Crystal record: Sc2Al3InTe8 (C2/m)

Sc2Al3InTe8 was derived from ScIn2S4 (Imma) by replacing S by Te, then replacing 75% of the In by Al in an ordered pattern.

How was it computed?
r2SCAN: meta-GGA DFT (VASP), gave the structure
PBEsol: plane-wave DFT (GPAW), relaxed for itself
PET-MAD-S 1.6: machine-learned potential, relaxed for itself

Computing times, on virtual CPUs of a shared Intel Xeon server
Method | k-points | One run
r2SCAN (VASP) | 5×5×5 | not given
PBEsol (GPAW) | 5×5×5 | 4.2 min on 8 CPUs
PET-MAD-S 1.6 | n/a | under 1 s on 1 CPU
One run is the wall time to compute the 14-atom cell from scratch, at fixed geometry with those k-points, plus any analysis of its bands, orbitals and charges, which differs between methods.

The density of states is a broadened average over interpolated bands, and can be 20% or more from the value at the Fermi level itself.

Where are the atoms?
data_Sc2Al3InTe8
_symmetry_space_group_name_H-M 'C2/m'
_symmetry_Int_Tables_number 12
_cell_length_a 14.703
_cell_length_b 8.394
_cell_length_c 8.39
_cell_angle_alpha 90
_cell_angle_beta 124.71
_cell_angle_gamma 90
loop_
_atom_site_label
_atom_site_fract_x
_atom_site_fract_y
_atom_site_fract_z
Te1 0.75 0 0.243
Te2 0.2418 0 0.2394
Te3 0.4915 0.2563 0.2285
Sc1 0.25 0.25 0
In1 0 0 0.5
Al1 0 0 0
Al2 0.6204 0 0.3686

What does the calculation predict?
Formation energy (eV/atom): r2SCAN gives −0.732, PBEsol gives −0.581, PET-MAD-S 1.6 gives −0.773
Volume per atom (Å³): r2SCAN gives 30.40, PBEsol gives 29.44, PET-MAD-S 1.6 gives 30.46
Bulk modulus (GPa): PET-MAD-S 1.6 gives 47
Density of states within 0.4 eV of E_F (states/eV per atom): r2SCAN gives 0.37, PBEsol gives 0.37

It has no band gap in r2SCAN, and the states at the Fermi level are mainly Sc d and Te p.

What is known of its stability?
At 0 K, PET-MAD-S 1.6 finds no imaginary vibration at the zone centre.